Crystal record: Cd4HgSeTe4 (R3m)

Cd4HgSeTe4 was derived from Cd4ZnSeTe4 (R3m; itself made from CdTe by substitution) by replacing Zn by Hg.

We optimised the atoms and lattice with plane-wave HSE06 in our DFT code, keeping the symmetry. We then ran TASK (VASP) on the result. For comparison we relaxed it with r2SCAN (our DFT code) and the machine-learned potential PET-OMat-S.

Computing times, on virtual CPUs of a shared AMD EPYC server
Method | k-points | One run
HSE06 (our DFT code) | 5×5×5 | 92 s on 8 CPUs
HSE06 (VASP) | 4×4×4 | not given
r2SCAN (our DFT code) | 8×8×8 | 3.2 min on 2 CPUs
TASK (VASP) | 8×8×8 | not given
LAK (VASP) | 8×8×8 | not given
HSE12s (our DFT code) | 5×5×5 | 84 s on 8 CPUs
PET-OMat-S | n/a | 2.3 s on 1 CPU
One run is the wall time to compute the 10-atom cell from scratch, at fixed geometry with those k-points, plus any analysis of its bands, orbitals and charges, which differs between methods. Semilocal runs correct the energies, forces and stresses of HSE06 (our DFT code) and HSE06 (VASP) for a coarse k-mesh, and a single run's time leaves them out.

Spin-orbit coupling is left out of the properties listed below, though the crystal holds Hg and Te. TASK is a meta-GGA for band gaps, whose exchange depends strongly on the kinetic energy density, with LDA correlation.

Band gap (eV): HSE06 gives 0.77, r2SCAN gives 0.39, TASK gives 0.93
Formation energy (eV/atom): HSE06 gives −0.558, r2SCAN gives −0.519, PET-OMat-S gives −0.422
Volume per atom (Å³): HSE06 gives 34.03, r2SCAN gives 33.97, PET-OMat-S gives 35.14
Bulk modulus (GPa): PET-OMat-S gives 35
Harmonic-mean electron mass (m_e): r2SCAN gives 0.051
Harmonic-mean hole mass (m_e): r2SCAN gives 0.13

In HSE06 the gap is direct; the valence edge is mainly Te p; the conduction edge is mainly Cd s and Te s. LDA in the program Quantum ESPRESSO disagrees on the band gap, giving 0.00 eV. PBEsol in our DFT code disagrees on the band gap, giving 0.00 eV.

At 0 K, PET-OMat-S finds no imaginary vibration in a supercell of 40 atoms.

The crystal is trigonal, R3m (No. 160, hexagonal axes), with a = 4.584 Å, c = 56.087 Å. Its sites are Hg 3a (0, 0, 0.1999); Se 3a (0, 0, 0.3495); Cd 3a (0, 0, 0.0031), 3a (0, 0, 0.6015), 3a (0, 0, 0.7985), 3a (0, 0, 0.3970); Te 3a (0, 0, 0.9523), 3a (0, 0, 0.5509), 3a (0, 0, 0.1494), 3a (0, 0, 0.7479). Hg has 4 Te at 2.83 Å.